Relaxed structures: Ba2UCoS6

One point defect at a time was put into Ba2UCoS6: Co vacancy; U vacancy. The perfect cell has 40 atoms. In each cell the atoms and the lattice relaxed.

A neutral Co vacancy in Ba2UCoS6 (Fm-3m), 40-atom cell, spin-polarized, relaxed in PBEsol:
{"group": "Pm-3m", "cell": {"a": 9.566}, "sites": [["Ba", "8g", 0.2543, 0.2543, 0.2543], ["Co", "3d", 0, 0, 0.5], ["S", "6e", 0, 0, 0.2638], ["S", "6f", 0.2555, 0.5, 0.5], ["S", "12h", 0, 0.2349, 0.5], ["U", "1a", 0, 0, 0], ["U", "3c", 0, 0.5, 0.5]]}

A neutral U vacancy in Ba2UCoS6 (Fm-3m), 40-atom cell, spin-polarized, relaxed in PBEsol:
{"group": "Pm-3m", "cell": {"a": 9.462}, "sites": [["Ba", "8g", 0.2368, 0.2368, 0.2368], ["Co", "1b", 0.5, 0.5, 0.5], ["Co", "3d", 0, 0, 0.5], ["S", "6e", 0, 0, 0.2607], ["S", "6f", 0.2641, 0.5, 0.5], ["S", "12h", 0, 0.2354, 0.5], ["U", "3c", 0, 0.5, 0.5]]}
